Crystal record: SnCdZnO3 (P3m1)

SnCdZnO3 was built from MgCdZnO3 (P3m1; itself made from ZnO by substitution) by replacing Mg by Sn.

How was it computed?
PBEsol: plane-wave DFT (VASP), gave the structure
SevenNet-l3i5: machine-learned potential, relaxed for itself

Computing times, on virtual CPUs of a shared server
Method | k-points | One run
PBEsol (VASP) | 12×12×2 | 3 min on 4 CPUs
SevenNet-l3i5 | n/a | 1.1 s on 1 CPU
One run is the wall time to compute the 12-atom cell from scratch, at fixed geometry with those k-points, plus any analysis of its bands, orbitals and charges, which differs between methods.

A machine-learned potential finds that this structure, once disturbed, distorts and gains at least 91 meV per atom. The density of states is a broadened average over interpolated bands, and can be 20% or more from the value at the Fermi level itself.

Where are the atoms?
The crystal is trigonal (P3m1). Its primitive cell in fractional coordinates:
a, b, c = 3.385, 3.385, 18.319 Å; α, β, γ = 90°, 90°, 120°
O 0 0 0.7055
O 0.3333 0.6667 0.8982
O 0 0 0.3753
O 0.3333 0.6667 0.5114
O 0 0 0.0685
O 0.3333 0.6667 0.2049
Sn 0 0 0.8349
Sn 0.3333 0.6667 0.6394
Zn 0 0 0.4812
Zn 0 0 0.1752
Cd 0.3333 0.6667 0.0194
Cd 0.3333 0.6667 0.3255

What does the calculation predict?
Formation energy (eV/atom): PBEsol gives −1.114, SevenNet-l3i5 gives −1.074
Volume per atom (Å³): PBEsol gives 15.15, SevenNet-l3i5 gives 16.26
Density of states within 0.4 eV of E_F (states/eV per atom): PBEsol gives 0.07

It has no band gap in PBEsol.

What is known of its stability?
At 0 K, SevenNet-l3i5 finds a vibration that is very soft or unstable.